Relaxed structures: Na2S

Films of Na2S with (110) faces were cut to different thicknesses. Each has the bulk's composition, and bare surfaces. The in-plane lattice was held at the bulk's, and all atoms relaxed.

The (110) surface of Na2S (Fm-3m), 7.0 Å film, relaxed in PBE (VASP):
9
Lattice="4.6378 0 0 0 6.5588 0 0 0 17.6378" pbc="T T F"
Na 0 1.784 6.572
S 2.319 3.279 6.55
Na 0 4.775 6.572
S 0 0 8.819
Na 2.319 1.656 8.819
Na 2.319 4.903 8.819
Na 0 1.784 11.066
S 2.319 3.279 11.088
Na 0 4.775 11.066

The (110) surface of Na2S (Fm-3m), 9.3 Å film, relaxed in PBE (VASP):
12
Lattice="4.6378 0 0 0 6.5588 0 0 0 19.9567" pbc="T T F"
Na 0 1.782 6.564
S 2.319 3.279 6.597
Na 0 4.777 6.564
S 0 0 8.736
Na 2.319 1.642 8.836
Na 2.319 4.917 8.836
Na 0 1.637 11.121
Na 0 4.921 11.121
S 2.319 3.279 11.221
S 0 0 13.36
Na 2.319 1.497 13.393
Na 2.319 5.061 13.393

The (110) surface of Na2S (Fm-3m), 11.6 Å film, relaxed in PBE (VASP):
15
Lattice="4.6378 0 0 0 6.5588 0 0 0 22.2756" pbc="T T F"
Na 0 1.782 6.562
S 2.319 3.279 6.57
Na 0 4.777 6.562
S 0 0 8.763
Na 2.319 1.647 8.818
Na 2.319 4.912 8.818
Na 0 1.644 11.138
S 2.319 3.279 11.138
Na 0 4.915 11.138
S 0 0 13.513
Na 2.319 1.647 13.458
Na 2.319 4.912 13.458
Na 0 1.782 15.714
S 2.319 3.279 15.706
Na 0 4.777 15.714

The (110) surface of Na2S (Fm-3m), 13.9 Å film, relaxed in PBE (VASP):
18
Lattice="4.6378 0 0 0 6.5588 0 0 0 24.5945" pbc="T T F"
Na 0 1.783 6.559
S 2.319 3.279 6.577
Na 0 4.776 6.559
S 0 0 8.748
Na 2.319 1.646 8.821
Na 2.319 4.913 8.821
Na 0 1.641 11.123
Na 0 4.918 11.123
S 2.319 3.279 11.165
S 0 0 13.43
Na 2.319 1.639 13.471
Na 2.319 4.92 13.471
Na 0 1.634 15.773
S 2.319 3.279 15.846
Na 0 4.925 15.773
S 0 0 18.018
Na 2.319 1.497 18.036
Na 2.319 5.062 18.036
